InAsO2 (R-3m)

InAsO2 was built from InBiO2 (R-3m) by replacing Bi by Sc, then replacing Sc by As.

Our DFT code relaxed the cell in r2SCAN, with our DFT code's soft PAW datasets, plane waves to 500 eV, Gaussian smearing of 0.1 eV. A copy was also relaxed with the hybrid HSE06 (our DFT code) and PBEsol (our DFT code).

Computing times, on virtual CPUs of a shared AMD EPYC server
Method | k-points | One run
r2SCAN (our DFT code) | 12×12×12 | 28 s on 1 CPU
PBEsol (our DFT code) | 12×12×12 | 20 s on 1 CPU
SCAN (VASP) | 12×12×12 | not given
r2SCAN-L (VASP) | 12×12×12 | not given
HSE06 (our DFT code) | 10×10×10 | 26 s on 6 CPUs
RPA@r2SCAN (VASP) | n/a | not given
One run is the wall time to compute the 4-atom cell from scratch, at fixed geometry with those k-points, plus any analysis of its bands, orbitals and charges, which differs between methods. The RPA's time for a cell covers about twenty starts of its program, on the primitive cell and several k-meshes, which count as one run.

A machine-learned potential finds that this structure, once disturbed, distorts and gains at least 71 meV per atom. HSE06 tends to make a metal's bands too wide and its moments too large, so a GGA is often nearer to measurement. The density of states is a broadened average over interpolated bands, and can be 20% or more from the value at the Fermi level itself.

data_InAsO2
_symmetry_space_group_name_H-M 'R-3m'
_symmetry_Int_Tables_number 166
_cell_length_a 3.231
_cell_length_b 3.231
_cell_length_c 19.351
_cell_angle_alpha 90
_cell_angle_beta 90
_cell_angle_gamma 120
loop_
_atom_site_label
_atom_site_fract_x
_atom_site_fract_y
_atom_site_fract_z
O1 0 0 0.1089
In1 0 0 0.5
As1 0 0 0

Property | Method and value
Formation energy (eV/atom) | r2SCAN gives −1.165, HSE06 gives −0.989, PBEsol gives −1.090
Volume per atom (Å³) | r2SCAN gives 14.58, HSE06 gives 14.43, PBEsol gives 14.50
Bulk modulus (GPa) | HSE06 gives 141, PBEsol gives 131
Density of states at E_F (states/eV per atom) | r2SCAN gives 0.14, HSE06 gives 0.12, PBEsol gives 0.15
Shear modulus (GPa) | HSE06 gives 59, PBEsol gives 50
Debye temperature from elasticity (K) | HSE06 gives 415, PBEsol gives 385

It has no band gap in r2SCAN, and the states at the Fermi level are mainly As p. It has none in HSE06 either. The machine-learned potential SevenNet-l3i5 disagrees on the shear modulus, giving 31 GPa.

At 0 K, r2SCAN finds it unstable, with imaginary vibration at the zone centre (down to 149i cm⁻¹), though local-orbital LDA in the program CP2K finds no imaginary vibration at the zone centre. The RPA's numerical error is about 5 meV per atom in a crystal with a clear gap and 15 in one without, or at times three times that, so it doesn't resolve smaller differences. In RPA@r2SCAN (VASP), at the r2SCAN geometry, this crystal's formation energy from the elements is −1.197 eV/atom.